Relaxed structures: Ge4SSeTe2

Sheets with different numbers of (001) layers were taken from layered Ge4SSeTe2, stacked as in the bulk. Indices refer to the conventional cell of the ordered crystal (Pm). Each sheet stands free in vacuum, and its atoms and in-plane lattice relaxed.

Ge4SSeTe2 (Pm), relaxed in rev-vdW-DF2 (VASP):
{"group": "Pm", "cell": {"a": 4.313, "b": 4.037, "c": 11.628, "beta": 99.54}, "sites": [["Ge", "1a", 0.7369, 0, 0.355], ["Ge", "1a", 0.7858, 0, 0.8846], ["Ge", "1b", 0.1821, 0.5, 0.1169], ["Ge", "1b", 0.2809, 0.5, 0.6532], ["S", "1b", 0.4208, 0.5, 0.8651], ["Se", "1a", 0.5811, 0, 0.1262], ["Te", "1a", 0.8138, 0, 0.6369], ["Te", "1b", 0.1985, 0.5, 0.3621]]}

A sheet of Ge4SSeTe2 (Pm), 1 layer, relaxed in rev-vdW-DF2 (VASP):
8
Lattice="4.0373 0 0 0 4.3047 0 0 0 21.8015" pbc="T T F"
S 2.019 2.125 6.642
Ge 0 3.7 6.584
Ge 2.019 1.889 9.051
Te 0 4.209 9.332
Te 2.019 2.068 12.434
Ge 0 0.087 12.73
Ge 2.019 2.438 15.2
Se 0 4.18 15.291

A sheet of Ge4SSeTe2 (Pm), 2 layers, relaxed in rev-vdW-DF2 (VASP):
16
Lattice="4.0392 0 0 0 4.3131 0 0 0 33.2704" pbc="T T F"
Ge 0 3.728 6.53
S 2.02 2.158 6.609
Ge 2.02 1.921 9.022
Te 0 4.251 9.275
Te 2.02 2.131 12.44
Ge 0 0.168 12.595
Se 0 4.266 15.171
Ge 2.02 2.551 15.257
Ge 0 1.271 18.042
S 2.02 4.024 18.185
Ge 2.02 3.791 20.615
Te 0 1.815 20.839
Te 2.02 3.963 23.956
Ge 0 1.982 24.228
Ge 2.02 0.03 26.721
Se 0 1.766 26.795
